Relaxed structures: NbW3Se4Te4

One point defect at a time was put into NbW3Se4Te4: Te vacancy (site 2 of 4); Nb-on-Te antisite (site 2 of 4). The perfect cell has 24 atoms. Its lattice was held, and the atoms relaxed.

NbW3Se4Te4 (Pm), relaxed in r2SCAN+rVV10:
{"group": "Pm", "cell": {"a": 5.993, "b": 3.456, "c": 13.624, "beta": 90.03}, "sites": [["Nb", "1a", 0.6438, 0, 0.7552], ["Se", "1a", 0.3226, 0, 0.6318], ["Se", "1a", 0.3231, 0, 0.8782], ["Se", "1a", 0.6702, 0, 0.1221], ["Se", "1b", 0.1701, 0.5, 0.1216], ["Te", "1a", 0.6693, 0, 0.3741], ["Te", "1b", 0.1711, 0.5, 0.3743], ["Te", "1b", 0.8372, 0.5, 0.6213], ["Te", "1b", 0.8373, 0.5, 0.8888], ["W", "1a", 0.3366, 0, 0.2383], ["W", "1b", 0.1811, 0.5, 0.7554], ["W", "1b", 0.8375, 0.5, 0.2388]]}

NbW3Se4Te4 (Pm), relaxed in rVV10:
{"group": "Pm", "cell": {"a": 6.084, "b": 3.51, "c": 13.686, "beta": 90.02}, "sites": [["Nb", "1a", 0.6448, 0, 0.7551], ["Se", "1a", 0.3233, 0, 0.6301], ["Se", "1a", 0.3234, 0, 0.8796], ["Se", "1a", 0.67, 0, 0.1206], ["Se", "1b", 0.1701, 0.5, 0.12], ["Te", "1a", 0.6694, 0, 0.3759], ["Te", "1b", 0.1713, 0.5, 0.3763], ["Te", "1b", 0.8367, 0.5, 0.6196], ["Te", "1b", 0.8368, 0.5, 0.8903], ["W", "1a", 0.3363, 0, 0.2384], ["W", "1b", 0.1806, 0.5, 0.7551], ["W", "1b", 0.8375, 0.5, 0.239]]}

A neutral Te vacancy (site 2 of 4) in NbW3Se4Te4 (Pm), 24-atom cell, relaxed in r2SCAN+rVV10:
23
Lattice="0 -6.9113 0 5.9932 -3.4556 -0.0013 -0.0033 3.4556 13.6239" pbc="T T T"
Te 0.995 -5.184 1.524
Te 0.995 -1.727 1.524
Se 4.082 -6.911 1.668
Se 4.073 -3.456 1.664
W 4.929 -8.649 3.34
Nb 2.158 -6.911 3.34
W 4.929 -5.174 3.34
Nb 2.152 -3.456 3.345
Se 4.085 -6.911 5.018
Se 4.076 -3.456 5.028
Te 0.997 -5.189 5.174
Te 0.997 -1.723 5.174
Te 4.937 -5.174 8.525
Te 1.964 -3.456 8.534
Te 4.937 -1.737 8.525
W 3.95 -3.456 10.38
W 1.015 -1.611 10.359
W 3.815 0 10.356
W 1.015 1.611 10.359
Se 4.972 -5.23 11.916
Se 1.901 -3.456 11.913
Se 4.972 -1.682 11.916
Se 1.954 0 12.046

A neutral Te vacancy (site 2 of 4) in NbW3Se4Te4 (Pm), 24-atom cell, relaxed in rVV10:
23
Lattice="0 -7.0195 0 6.084 -3.5097 -0.001 -0.0026 3.5097 13.6861" pbc="T T T"
Te 1.015 -5.267 1.514
Te 1.015 -1.752 1.514
Se 4.143 -7.019 1.656
Se 4.132 -3.51 1.661
W 5.008 -8.779 3.362
Nb 2.192 -7.019 3.361
W 5.008 -5.26 3.362
Nb 2.173 -3.51 3.366
Se 4.144 -7.019 5.072
Se 4.135 -3.51 5.073
Te 1.017 -5.272 5.228
Te 1.017 -1.748 5.228
Te 5.012 -5.256 8.534
Te 1.994 -3.51 8.544
Te 5.012 -1.764 8.534
W 4.011 -3.51 10.423
W 1.041 -1.617 10.395
W 3.851 0 10.392
W 1.041 1.617 10.395
Se 5.048 -5.314 11.978
Se 1.928 -3.51 11.974
Se 5.048 -1.706 11.978
Se 1.984 0 12.138

A neutral Nb-on-Te antisite (site 2 of 4) in NbW3Se4Te4 (Pm), 24-atom cell, relaxed in r2SCAN+rVV10:
24
Lattice="0 -6.9113 0 5.9932 -3.4556 -0.0013 -0.0033 3.4556 13.6239" pbc="T T T"
Te 1.129 -5.182 1.612
Te 1.129 -1.729 1.612
Se 4.229 -6.911 1.79
Se 4.198 -3.456 1.794
Nb 2.274 -6.911 3.429
W 5.094 -8.654 3.462
W 5.094 -5.168 3.462
Nb 2.254 -3.456 3.466
Se 4.214 -6.911 5.105
Se 4.198 -3.456 5.124
Te 1.151 -5.219 5.302
Te 1.151 -1.693 5.302
Te 4.803 -5.162 8.381
Te 1.864 -3.456 8.43
Te 4.803 -1.749 8.381
Nb 1.745 0 8.377
W 0.869 -1.634 10.247
W 3.691 0 10.211
W 0.869 1.634 10.247
W 3.841 -3.456 10.285
Se 4.803 -5.188 11.834
Se 1.848 -3.456 11.833
Se 4.803 -1.723 11.834
Se 1.825 0 11.952

A neutral Nb-on-Te antisite (site 2 of 4) in NbW3Se4Te4 (Pm), 24-atom cell, relaxed in rVV10:
24
Lattice="0 -7.0195 0 6.084 -3.5097 -0.001 -0.0026 3.5097 13.6861" pbc="T T T"
Te 1.151 -5.265 1.563
Te 1.151 -1.754 1.563
Se 4.289 -7.019 1.741
Se 4.26 -3.51 1.745
W 5.175 -8.788 3.44
Nb 2.303 -7.019 3.411
W 5.175 -5.251 3.44
Nb 2.282 -3.51 3.444
Se 4.276 -7.019 5.115
Se 4.26 -3.51 5.132
Te 1.172 -5.297 5.316
Te 1.172 -1.722 5.316
Te 4.877 -5.245 8.425
Te 4.877 -1.774 8.425
Nb 1.775 0 8.445
Te 1.889 -3.51 8.477
W 0.886 -1.651 10.328
W 3.739 0 10.29
W 0.886 1.651 10.328
W 3.902 -3.51 10.367
Se 4.875 -5.269 11.947
Se 1.877 -3.51 11.942
Se 4.875 -1.751 11.947
Se 1.855 0 12.075
